Relaxed structures: Sr2Ca2IBr7

In Sr2Ca2IBr7, every Sr atom was replaced by Ba or Pb. Each began in the structure of Sr2Ca2IBr7, and the atoms and the lattice relaxed within its symmetry.

Sr2Ca2IBr7 (Cm), relaxed in HSE06+D3(BJ) (our DFT code):
{"group": "Cm", "cell": {"a": 12.378, "b": 8.752, "c": 9.763, "beta": 128.89}, "sites": [["Br", "2a", 0.2033, 0.5, 0.6581], ["Br", "2a", 0.2039, 0, 0.6618], ["Br", "2a", 0.2939, 0, 0.3473], ["Br", "4b", 0.0346, 0.2496, 0.8156], ["Br", "4b", 0.4625, 0.2473, 0.1778], ["Ca", "4b", 0.2454, 0.247, 0.5025], ["I", "2a", 0.3146, 0.5, 0.346], ["Sr", "2a", 0.0012, 0, 0.9999], ["Sr", "2a", 0.4983, 0, 0.9951]]}

Sr2Ca2IBr7 (Cm), relaxed in rev-vdW-DF2 (CP2K):
{"group": "Cm", "cell": {"a": 12.51, "b": 8.867, "c": 9.872, "beta": 128.77}, "sites": [["Br", "2a", 0.2033, 0.5, 0.659], ["Br", "2a", 0.2034, 0, 0.6609], ["Br", "2a", 0.2949, 0, 0.3484], ["Br", "4b", 0.0343, 0.2504, 0.8148], ["Br", "4b", 0.4623, 0.2484, 0.1782], ["Ca", "4b", 0.2456, 0.2479, 0.5022], ["I", "2a", 0.3134, 0.5, 0.3456], ["Sr", "2a", 0.0023, 0, 0.9999], ["Sr", "2a", 0.4981, 0, 0.9959]]}

Ba2Ca2IBr7 (Cm), relaxed in rVV10 (our DFT code):
{"group": "Cm", "cell": {"a": 12.504, "b": 9.123, "c": 10.18, "beta": 127.88}, "sites": [["Ba", "2a", 0.0017, 0, 0.9992], ["Ba", "2a", 0.4985, 0, 0.0054], ["Br", "2a", 0.0514, 0.5, 0.3543], ["Br", "2a", 0.0545, 0, 0.3542], ["Br", "2a", 0.4406, 0.5, 0.6406], ["Br", "4b", 0.2288, 0.2515, 0.1972], ["Br", "4b", 0.2721, 0.2491, 0.8052], ["Ca", "4b", 0.2446, 0.2535, 0.4976], ["I", "2a", 0.4624, 0, 0.6461]]}

Ba2Ca2IBr7 (Cm), relaxed in HSE06+D3(BJ) (our DFT code):
{"group": "Cm", "cell": {"a": 12.245, "b": 9.031, "c": 10.021, "beta": 127.33}, "sites": [["Ba", "2a", 0.0029, 0, 0.9993], ["Ba", "2a", 0.4987, 0, 0.0053], ["Br", "2a", 0.0513, 0.5, 0.3537], ["Br", "2a", 0.0546, 0, 0.3536], ["Br", "2a", 0.4399, 0.5, 0.6401], ["Br", "4b", 0.2282, 0.2518, 0.1962], ["Br", "4b", 0.2737, 0.2495, 0.8076], ["Ca", "4b", 0.2439, 0.2535, 0.4976], ["I", "2a", 0.4611, 0, 0.6453]]}

Ba2Ca2IBr7 (Cm), relaxed in rev-vdW-DF2 (CP2K):
{"group": "Cm", "cell": {"a": 12.447, "b": 9.18, "c": 10.181, "beta": 127.35}, "sites": [["Ba", "2a", 0.0037, 0, 0.9992], ["Ba", "2a", 0.4955, 0, 0.0042], ["Br", "2a", 0.0539, 0.5, 0.3578], ["Br", "2a", 0.0556, 0, 0.3551], ["Br", "2a", 0.4397, 0.5, 0.6379], ["Br", "4b", 0.2283, 0.2532, 0.197], ["Br", "4b", 0.2717, 0.2514, 0.8049], ["Ca", "4b", 0.2456, 0.2524, 0.4982], ["I", "2a", 0.4603, 0, 0.6457]]}

Pb2Ca2IBr7 (Cm), relaxed in rVV10 (our DFT code):
{"group": "Cm", "cell": {"a": 12.674, "b": 8.716, "c": 9.909, "beta": 129.63}, "sites": [["Br", "2a", 0.042, 0.5, 0.3431], ["Br", "2a", 0.045, 0, 0.3451], ["Br", "2a", 0.4483, 0.5, 0.6511], ["Br", "4b", 0.2236, 0.2489, 0.1853], ["Br", "4b", 0.279, 0.2472, 0.8197], ["Ca", "4b", 0.2429, 0.254, 0.4968], ["I", "2a", 0.4707, 0, 0.6558], ["Pb", "2a", 0.0008, 0, 0.0003], ["Pb", "2a", 0.0023, 0.5, 0.0009]]}

Pb2Ca2IBr7 (Cm), relaxed in HSE06+D3(BJ) (our DFT code):
{"group": "Cm", "cell": {"a": 12.456, "b": 8.618, "c": 9.766, "beta": 129.46}, "sites": [["Br", "2a", 0.0418, 0.5, 0.3417], ["Br", "2a", 0.0448, 0, 0.3432], ["Br", "2a", 0.4482, 0.5, 0.6523], ["Br", "4b", 0.2213, 0.2489, 0.1834], ["Br", "4b", 0.2816, 0.2472, 0.8218], ["Ca", "4b", 0.2426, 0.2539, 0.4969], ["I", "2a", 0.4706, 0, 0.6572], ["Pb", "2a", 0.0013, 0, 0.0003], ["Pb", "2a", 0.0022, 0.5, 0.001]]}

Pb2Ca2IBr7 (Cm), relaxed in rev-vdW-DF2 (CP2K):
{"group": "Cm", "cell": {"a": 12.611, "b": 8.757, "c": 9.925, "beta": 129.22}, "sites": [["Br", "2a", 0.0443, 0.5, 0.3465], ["Br", "2a", 0.0461, 0, 0.3458], ["Br", "2a", 0.4474, 0.5, 0.6491], ["Br", "4b", 0.224, 0.2499, 0.1865], ["Br", "4b", 0.2781, 0.2483, 0.8176], ["Ca", "4b", 0.2435, 0.2536, 0.4971], ["I", "2a", 0.4687, 0, 0.6555], ["Pb", "2a", 0.0006, 0.5, 0.0002], ["Pb", "2a", 0.0018, 0, 0.0003]]}

Ba2Ca2IBr7 (Cm), held on the lattice of Sr2Ca2IBr7, relaxed in r2SCAN+D3(BJ) (our DFT code):
{"group": "Cm", "cell": {"a": 12.847, "b": 8.816, "c": 9.946, "beta": 129.69}, "sites": [["Ba", "2a", 0.0182, 0, 0.0008], ["Ba", "2a", 0.4773, 0, 0.9954], ["Br", "2a", 0.1864, 0, 0.6355], ["Br", "2a", 0.2081, 0.5, 0.6536], ["Br", "2a", 0.31, 0, 0.3677], ["Br", "4b", 0.0316, 0.2657, 0.8023], ["Br", "4b", 0.4672, 0.2635, 0.1966], ["Ca", "4b", 0.2478, 0.246, 0.5026], ["I", "2a", 0.3067, 0.5, 0.3439]]}

Ba2Ca2IBr7 (Cm), held on the lattice of Sr2Ca2IBr7, relaxed in rVV10 (our DFT code):
{"group": "Cm", "cell": {"a": 12.624, "b": 8.841, "c": 9.887, "beta": 129.1}, "sites": [["Ba", "2a", 0.0205, 0, 0.0015], ["Ba", "2a", 0.4772, 0, 0.9942], ["Br", "2a", 0.1825, 0, 0.6361], ["Br", "2a", 0.2058, 0.5, 0.6562], ["Br", "2a", 0.3147, 0, 0.3694], ["Br", "4b", 0.0364, 0.2656, 0.8015], ["Br", "4b", 0.4622, 0.2633, 0.1947], ["Ca", "4b", 0.2469, 0.2461, 0.503], ["I", "2a", 0.3084, 0.5, 0.3442]]}

Ba2Ca2IBr7 (Cm), held on the lattice of Sr2Ca2IBr7, relaxed in HSE06+D3(BJ) (our DFT code):
{"group": "Cm", "cell": {"a": 12.379, "b": 8.753, "c": 9.764, "beta": 128.89}, "sites": [["Ba", "2a", 0.0222, 0, 0.0013], ["Ba", "2a", 0.4758, 0, 0.9945], ["Br", "2a", 0.1822, 0, 0.6361], ["Br", "2a", 0.2073, 0.5, 0.6572], ["Br", "2a", 0.3149, 0, 0.3696], ["Br", "4b", 0.0364, 0.2668, 0.8026], ["Br", "4b", 0.4621, 0.2645, 0.1932], ["Ca", "4b", 0.2467, 0.2459, 0.503], ["I", "2a", 0.3072, 0.5, 0.3435]]}

Ba2Ca2IBr7 (Cm), held on the lattice of Sr2Ca2IBr7, relaxed in rev-vdW-DF2 (CP2K):
{"group": "Cm", "cell": {"a": 12.51, "b": 8.868, "c": 9.873, "beta": 128.78}, "sites": [["Ba", "2a", 0.027, 0, 0.0011], ["Ba", "2a", 0.4731, 0, 0.9956], ["Br", "2a", 0.1797, 0, 0.6327], ["Br", "2a", 0.2078, 0.5, 0.6591], ["Br", "2a", 0.3183, 0, 0.3738], ["Br", "4b", 0.0358, 0.2702, 0.8], ["Br", "4b", 0.4622, 0.2683, 0.1945], ["Ca", "4b", 0.2465, 0.2471, 0.5027], ["I", "2a", 0.3053, 0.5, 0.343]]}
